Relaxed structures: GeSi3C6

Hydrostatic pressure was applied to GeSi3C6. The atoms and the lattice relaxed at each pressure.

GeSi3C6 (Cm), relaxed in r2SCAN (our DFT code):
{"group": "Cm", "cell": {"a": 16.778, "b": 2.825, "c": 4.25, "beta": 104.11}, "sites": [["C", "2a", 0.2296, 0, 0.284], ["C", "2a", 0.3045, 0, 0.5718], ["C", "2a", 0.3125, 0.5, 0.7923], ["C", "2a", 0.3944, 0.5, 0.0778], ["C", "2a", 0.4717, 0.5, 0.944], ["C", "2a", 0.4796, 0, 0.7473], ["Ge", "2a", 0.0979, 0, 0.2584], ["Si", "2a", 0.0896, 0.5, 0.7032], ["Si", "2a", 0.2246, 0.5, 0.0065], ["Si", "2a", 0.3956, 0, 0.3646]]}

GeSi3C6 (Cm), relaxed in PBEsol (our DFT code):
{"group": "Cm", "cell": {"a": 16.804, "b": 2.796, "c": 4.255, "beta": 104.17}, "sites": [["C", "2a", 0.2302, 0, 0.2882], ["C", "2a", 0.3043, 0, 0.5749], ["C", "2a", 0.3131, 0.5, 0.7907], ["C", "2a", 0.3939, 0.5, 0.0735], ["C", "2a", 0.4707, 0.5, 0.9408], ["C", "2a", 0.4791, 0, 0.7503], ["Ge", "2a", 0.0987, 0, 0.2544], ["Si", "2a", 0.0896, 0.5, 0.708], ["Si", "2a", 0.2251, 0.5, 0.0052], ["Si", "2a", 0.3954, 0, 0.3642]]}

GeSi3C6 (Cm), relaxed in LDA (VASP):
{"group": "Cm", "cell": {"a": 16.747, "b": 2.787, "c": 4.238, "beta": 104.17}, "sites": [["C", "2a", 0.2304, 0, 0.2878], ["C", "2a", 0.3043, 0, 0.5749], ["C", "2a", 0.3131, 0.5, 0.79], ["C", "2a", 0.3939, 0.5, 0.0732], ["C", "2a", 0.4704, 0.5, 0.9399], ["C", "2a", 0.479, 0, 0.7509], ["Ge", "2a", 0.0987, 0, 0.2555], ["Si", "2a", 0.0895, 0.5, 0.7088], ["Si", "2a", 0.2253, 0.5, 0.0049], ["Si", "2a", 0.3955, 0, 0.3641]]}

GeSi3C6 (Cm), relaxed in r2SCAN+SOC (our DFT code):
{"group": "Cm", "cell": {"a": 16.772, "b": 2.826, "c": 4.25, "beta": 104.11}, "sites": [["C", "2a", 0.2296, 0, 0.2839], ["C", "2a", 0.3045, 0, 0.5718], ["C", "2a", 0.3125, 0.5, 0.7924], ["C", "2a", 0.3944, 0.5, 0.078], ["C", "2a", 0.4718, 0.5, 0.944], ["C", "2a", 0.4796, 0, 0.7472], ["Ge", "2a", 0.0979, 0, 0.2589], ["Si", "2a", 0.0896, 0.5, 0.7026], ["Si", "2a", 0.2246, 0.5, 0.0066], ["Si", "2a", 0.3956, 0, 0.3646]]}

GeSi3C6 (Cm), relaxed in rMS-RPBEl (VASP):
{"group": "Cm", "cell": {"a": 16.828, "b": 2.827, "c": 4.275, "beta": 104.18}, "sites": [["C", "2a", 0.2299, 0, 0.2849], ["C", "2a", 0.3046, 0, 0.5737], ["C", "2a", 0.3124, 0.5, 0.7917], ["C", "2a", 0.3942, 0.5, 0.0768], ["C", "2a", 0.4718, 0.5, 0.9432], ["C", "2a", 0.4797, 0, 0.748], ["Ge", "2a", 0.0981, 0, 0.2582], ["Si", "2a", 0.0897, 0.5, 0.7036], ["Si", "2a", 0.2243, 0.5, 0.0059], ["Si", "2a", 0.3954, 0, 0.364]]}

GeSi3C6 (Cm), relaxed in HSEsol (our DFT code):
{"group": "Cm", "cell": {"a": 16.623, "b": 2.793, "c": 4.236, "beta": 104.24}, "sites": [["C", "2a", 0.2286, 0, 0.2865], ["C", "2a", 0.3042, 0, 0.574], ["C", "2a", 0.3128, 0.5, 0.7909], ["C", "2a", 0.3945, 0.5, 0.076], ["C", "2a", 0.4723, 0.5, 0.9433], ["C", "2a", 0.4797, 0, 0.7497], ["Ge", "2a", 0.0982, 0, 0.2585], ["Si", "2a", 0.0893, 0.5, 0.7004], ["Si", "2a", 0.2248, 0.5, 0.0062], ["Si", "2a", 0.3954, 0, 0.3645]]}

GeSi3C6 (Cm), relaxed in HSE06 (our DFT code):
{"group": "Cm", "cell": {"a": 16.69, "b": 2.807, "c": 4.251, "beta": 104.24}, "sites": [["C", "2a", 0.2289, 0, 0.2856], ["C", "2a", 0.3043, 0, 0.5734], ["C", "2a", 0.3127, 0.5, 0.791], ["C", "2a", 0.3945, 0.5, 0.0763], ["C", "2a", 0.4722, 0.5, 0.9433], ["C", "2a", 0.4797, 0, 0.7491], ["Ge", "2a", 0.0982, 0, 0.2592], ["Si", "2a", 0.0893, 0.5, 0.7013], ["Si", "2a", 0.2248, 0.5, 0.0066], ["Si", "2a", 0.3955, 0, 0.3643]]}

GeSi3C6 (Cm), at 5 GPa, relaxed in r2SCAN (our DFT code):
{"group": "Cm", "cell": {"a": 16.656, "b": 2.801, "c": 4.221, "beta": 104.09}, "sites": [["C", "2a", 0.229, 0, 0.2848], ["C", "2a", 0.3043, 0, 0.5726], ["C", "2a", 0.3125, 0.5, 0.7923], ["C", "2a", 0.3944, 0.5, 0.0781], ["C", "2a", 0.4721, 0.5, 0.9445], ["C", "2a", 0.4797, 0, 0.7476], ["Ge", "2a", 0.0982, 0, 0.2572], ["Si", "2a", 0.0897, 0.5, 0.7021], ["Si", "2a", 0.2244, 0.5, 0.0054], ["Si", "2a", 0.3956, 0, 0.3654]]}

GeSi3C6 (Cm), at 5 GPa, relaxed in PBEsol (our DFT code):
{"group": "Cm", "cell": {"a": 16.675, "b": 2.773, "c": 4.226, "beta": 104.16}, "sites": [["C", "2a", 0.2295, 0, 0.289], ["C", "2a", 0.3041, 0, 0.5756], ["C", "2a", 0.3132, 0.5, 0.7909], ["C", "2a", 0.3941, 0.5, 0.074], ["C", "2a", 0.4712, 0.5, 0.9418], ["C", "2a", 0.4793, 0, 0.7505], ["Ge", "2a", 0.0987, 0, 0.253], ["Si", "2a", 0.0897, 0.5, 0.7061], ["Si", "2a", 0.2249, 0.5, 0.004], ["Si", "2a", 0.3953, 0, 0.3652]]}

GeSi3C6 (Cm), at 5 GPa, relaxed in r2SCAN+SOC (our DFT code):
{"group": "Cm", "cell": {"a": 16.649, "b": 2.803, "c": 4.221, "beta": 104.09}, "sites": [["C", "2a", 0.229, 0, 0.2847], ["C", "2a", 0.3043, 0, 0.5726], ["C", "2a", 0.3125, 0.5, 0.7924], ["C", "2a", 0.3945, 0.5, 0.0783], ["C", "2a", 0.4722, 0.5, 0.9446], ["C", "2a", 0.4798, 0, 0.7476], ["Ge", "2a", 0.0982, 0, 0.2575], ["Si", "2a", 0.0897, 0.5, 0.7015], ["Si", "2a", 0.2244, 0.5, 0.0055], ["Si", "2a", 0.3956, 0, 0.3653]]}

GeSi3C6 (Cm), at 5 GPa, relaxed in HSEsol (our DFT code):
{"group": "Cm", "cell": {"a": 16.515, "b": 2.77, "c": 4.209, "beta": 104.22}, "sites": [["C", "2a", 0.2281, 0, 0.2872], ["C", "2a", 0.3041, 0, 0.5746], ["C", "2a", 0.3129, 0.5, 0.7908], ["C", "2a", 0.3946, 0.5, 0.0761], ["C", "2a", 0.4726, 0.5, 0.9436], ["C", "2a", 0.4798, 0, 0.75], ["Ge", "2a", 0.0985, 0, 0.2575], ["Si", "2a", 0.0893, 0.5, 0.6999], ["Si", "2a", 0.2247, 0.5, 0.0051], ["Si", "2a", 0.3954, 0, 0.3652]]}

GeSi3C6 (Cm), at 5 GPa, relaxed in HSE06 (our DFT code):
{"group": "Cm", "cell": {"a": 16.578, "b": 2.784, "c": 4.224, "beta": 104.23}, "sites": [["C", "2a", 0.2284, 0, 0.2863], ["C", "2a", 0.3042, 0, 0.574], ["C", "2a", 0.3128, 0.5, 0.7909], ["C", "2a", 0.3945, 0.5, 0.0765], ["C", "2a", 0.4725, 0.5, 0.9437], ["C", "2a", 0.4798, 0, 0.7495], ["Ge", "2a", 0.0984, 0, 0.2581], ["Si", "2a", 0.0894, 0.5, 0.7007], ["Si", "2a", 0.2247, 0.5, 0.0054], ["Si", "2a", 0.3954, 0, 0.365]]}

GeSi3C6 (Cm), at 5 GPa, relaxed in LDA (CP2K):
{"group": "Cm", "cell": {"a": 16.491, "b": 2.763, "c": 4.19, "beta": 104.15}, "sites": [["C", "2a", 0.229, 0, 0.2864], ["C", "2a", 0.304, 0, 0.5749], ["C", "2a", 0.3128, 0.5, 0.7911], ["C", "2a", 0.3944, 0.5, 0.0765], ["C", "2a", 0.4719, 0.5, 0.9424], ["C", "2a", 0.4797, 0, 0.7504], ["Ge", "2a", 0.0984, 0, 0.2573], ["Si", "2a", 0.0896, 0.5, 0.701], ["Si", "2a", 0.2244, 0.5, 0.0043], ["Si", "2a", 0.3956, 0, 0.3658]]}

GeSi3C6 (Cm), at 10 GPa, relaxed in r2SCAN (our DFT code):
{"group": "Cm", "cell": {"a": 16.545, "b": 2.779, "c": 4.195, "beta": 104.07}, "sites": [["C", "2a", 0.2286, 0, 0.2856], ["C", "2a", 0.3042, 0, 0.5733], ["C", "2a", 0.3126, 0.5, 0.7924], ["C", "2a", 0.3945, 0.5, 0.0783], ["C", "2a", 0.4724, 0.5, 0.9451], ["C", "2a", 0.4798, 0, 0.7479], ["Ge", "2a", 0.0983, 0, 0.2558], ["Si", "2a", 0.0897, 0.5, 0.7011], ["Si", "2a", 0.2243, 0.5, 0.0044], ["Si", "2a", 0.3955, 0, 0.3661]]}

GeSi3C6 (Cm), at 10 GPa, relaxed in PBEsol (our DFT code):
{"group": "Cm", "cell": {"a": 16.565, "b": 2.751, "c": 4.199, "beta": 104.14}, "sites": [["C", "2a", 0.229, 0, 0.2898], ["C", "2a", 0.304, 0, 0.5761], ["C", "2a", 0.3132, 0.5, 0.791], ["C", "2a", 0.3942, 0.5, 0.0742], ["C", "2a", 0.4716, 0.5, 0.9427], ["C", "2a", 0.4794, 0, 0.7507], ["Ge", "2a", 0.0987, 0, 0.2517], ["Si", "2a", 0.0897, 0.5, 0.7048], ["Si", "2a", 0.2248, 0.5, 0.0028], ["Si", "2a", 0.3953, 0, 0.3661]]}

GeSi3C6 (Cm), at 10 GPa, relaxed in r2SCAN+SOC (our DFT code):
{"group": "Cm", "cell": {"a": 16.539, "b": 2.781, "c": 4.195, "beta": 104.07}, "sites": [["C", "2a", 0.2285, 0, 0.2855], ["C", "2a", 0.3042, 0, 0.5734], ["C", "2a", 0.3126, 0.5, 0.7924], ["C", "2a", 0.3945, 0.5, 0.0786], ["C", "2a", 0.4725, 0.5, 0.9451], ["C", "2a", 0.4799, 0, 0.7479], ["Ge", "2a", 0.0983, 0, 0.2562], ["Si", "2a", 0.0897, 0.5, 0.7006], ["Si", "2a", 0.2242, 0.5, 0.0045], ["Si", "2a", 0.3955, 0, 0.366]]}

GeSi3C6 (Cm), at 10 GPa, relaxed in HSEsol (our DFT code):
{"group": "Cm", "cell": {"a": 16.411, "b": 2.751, "c": 4.185, "beta": 104.21}, "sites": [["C", "2a", 0.2277, 0, 0.2878], ["C", "2a", 0.304, 0, 0.5752], ["C", "2a", 0.313, 0.5, 0.7909], ["C", "2a", 0.3947, 0.5, 0.0765], ["C", "2a", 0.4729, 0.5, 0.9443], ["C", "2a", 0.4799, 0, 0.7503], ["Ge", "2a", 0.0985, 0, 0.2561], ["Si", "2a", 0.0894, 0.5, 0.6987], ["Si", "2a", 0.2246, 0.5, 0.0043], ["Si", "2a", 0.3953, 0, 0.3659]]}

GeSi3C6 (Cm), at 10 GPa, relaxed in HSE06 (our DFT code):
{"group": "Cm", "cell": {"a": 16.473, "b": 2.764, "c": 4.198, "beta": 104.22}, "sites": [["C", "2a", 0.2279, 0, 0.287], ["C", "2a", 0.3041, 0, 0.5746], ["C", "2a", 0.3128, 0.5, 0.7909], ["C", "2a", 0.3946, 0.5, 0.0768], ["C", "2a", 0.4728, 0.5, 0.9444], ["C", "2a", 0.4799, 0, 0.7498], ["Ge", "2a", 0.0984, 0, 0.2569], ["Si", "2a", 0.0894, 0.5, 0.6996], ["Si", "2a", 0.2246, 0.5, 0.0045], ["Si", "2a", 0.3954, 0, 0.3657]]}

GeSi3C6 (Cm), at 10 GPa, relaxed in LDA (CP2K):
{"group": "Cm", "cell": {"a": 16.381, "b": 2.743, "c": 4.164, "beta": 104.13}, "sites": [["C", "2a", 0.2285, 0, 0.287], ["C", "2a", 0.3039, 0, 0.5755], ["C", "2a", 0.3129, 0.5, 0.7913], ["C", "2a", 0.3945, 0.5, 0.077], ["C", "2a", 0.4723, 0.5, 0.9432], ["C", "2a", 0.4799, 0, 0.7506], ["Ge", "2a", 0.0984, 0, 0.256], ["Si", "2a", 0.0897, 0.5, 0.6996], ["Si", "2a", 0.2243, 0.5, 0.0033], ["Si", "2a", 0.3956, 0, 0.3666]]}

GeSi3C6 (Cm), at 15 GPa, relaxed in r2SCAN (our DFT code):
{"group": "Cm", "cell": {"a": 16.445, "b": 2.759, "c": 4.171, "beta": 104.05}, "sites": [["C", "2a", 0.2282, 0, 0.2863], ["C", "2a", 0.3041, 0, 0.574], ["C", "2a", 0.3127, 0.5, 0.7924], ["C", "2a", 0.3945, 0.5, 0.0785], ["C", "2a", 0.4727, 0.5, 0.9456], ["C", "2a", 0.4799, 0, 0.7482], ["Ge", "2a", 0.0984, 0, 0.2545], ["Si", "2a", 0.0898, 0.5, 0.7002], ["Si", "2a", 0.2241, 0.5, 0.0035], ["Si", "2a", 0.3955, 0, 0.3667]]}

GeSi3C6 (Cm), at 15 GPa, relaxed in PBEsol (our DFT code):
{"group": "Cm", "cell": {"a": 16.469, "b": 2.73, "c": 4.175, "beta": 104.12}, "sites": [["C", "2a", 0.2285, 0, 0.2906], ["C", "2a", 0.3039, 0, 0.5765], ["C", "2a", 0.3133, 0.5, 0.7913], ["C", "2a", 0.3943, 0.5, 0.0743], ["C", "2a", 0.472, 0.5, 0.9435], ["C", "2a", 0.4796, 0, 0.7509], ["Ge", "2a", 0.0987, 0, 0.2504], ["Si", "2a", 0.0898, 0.5, 0.7038], ["Si", "2a", 0.2246, 0.5, 0.0017], ["Si", "2a", 0.3952, 0, 0.3671]]}

GeSi3C6 (Cm), at 15 GPa, relaxed in LDA (VASP):
{"group": "Cm", "cell": {"a": 16.423, "b": 2.725, "c": 4.16, "beta": 104.12}, "sites": [["C", "2a", 0.2289, 0, 0.2897], ["C", "2a", 0.304, 0, 0.5764], ["C", "2a", 0.3134, 0.5, 0.7904], ["C", "2a", 0.3941, 0.5, 0.0742], ["C", "2a", 0.4716, 0.5, 0.9425], ["C", "2a", 0.4794, 0, 0.7514], ["Ge", "2a", 0.0987, 0, 0.252], ["Si", "2a", 0.0897, 0.5, 0.7054], ["Si", "2a", 0.2248, 0.5, 0.0014], ["Si", "2a", 0.3953, 0, 0.3667]]}

GeSi3C6 (Cm), at 15 GPa, relaxed in r2SCAN+SOC (our DFT code):
{"group": "Cm", "cell": {"a": 16.44, "b": 2.761, "c": 4.17, "beta": 104.05}, "sites": [["C", "2a", 0.2281, 0, 0.2862], ["C", "2a", 0.3041, 0, 0.574], ["C", "2a", 0.3127, 0.5, 0.7924], ["C", "2a", 0.3946, 0.5, 0.0788], ["C", "2a", 0.4728, 0.5, 0.9456], ["C", "2a", 0.4799, 0, 0.7482], ["Ge", "2a", 0.0984, 0, 0.2548], ["Si", "2a", 0.0898, 0.5, 0.6997], ["Si", "2a", 0.2241, 0.5, 0.0036], ["Si", "2a", 0.3955, 0, 0.3666]]}

GeSi3C6 (Cm), at 15 GPa, relaxed in rMS-RPBEl (VASP):
{"group": "Cm", "cell": {"a": 16.465, "b": 2.763, "c": 4.193, "beta": 104.09}, "sites": [["C", "2a", 0.2281, 0, 0.2879], ["C", "2a", 0.3042, 0, 0.5763], ["C", "2a", 0.3127, 0.5, 0.7927], ["C", "2a", 0.3946, 0.5, 0.0783], ["C", "2a", 0.4731, 0.5, 0.9453], ["C", "2a", 0.4802, 0, 0.7488], ["Ge", "2a", 0.0981, 0, 0.2525], ["Si", "2a", 0.09, 0.5, 0.698], ["Si", "2a", 0.2239, 0.5, 0.0037], ["Si", "2a", 0.3952, 0, 0.3666]]}

GeSi3C6 (Cm), at 15 GPa, relaxed in HSEsol (our DFT code):
{"group": "Cm", "cell": {"a": 16.316, "b": 2.733, "c": 4.162, "beta": 104.2}, "sites": [["C", "2a", 0.2274, 0, 0.2884], ["C", "2a", 0.304, 0, 0.5757], ["C", "2a", 0.3131, 0.5, 0.791], ["C", "2a", 0.3948, 0.5, 0.0768], ["C", "2a", 0.4732, 0.5, 0.945], ["C", "2a", 0.48, 0, 0.7505], ["Ge", "2a", 0.0984, 0, 0.2548], ["Si", "2a", 0.0894, 0.5, 0.6976], ["Si", "2a", 0.2245, 0.5, 0.0035], ["Si", "2a", 0.3953, 0, 0.3666]]}

GeSi3C6 (Cm), at 15 GPa, relaxed in HSE06 (our DFT code):
{"group": "Cm", "cell": {"a": 16.376, "b": 2.745, "c": 4.175, "beta": 104.21}, "sites": [["C", "2a", 0.2276, 0, 0.2877], ["C", "2a", 0.3041, 0, 0.5751], ["C", "2a", 0.3129, 0.5, 0.791], ["C", "2a", 0.3947, 0.5, 0.0771], ["C", "2a", 0.4731, 0.5, 0.945], ["C", "2a", 0.48, 0, 0.75], ["Ge", "2a", 0.0984, 0, 0.2556], ["Si", "2a", 0.0894, 0.5, 0.6986], ["Si", "2a", 0.2245, 0.5, 0.0036], ["Si", "2a", 0.3953, 0, 0.3663]]}
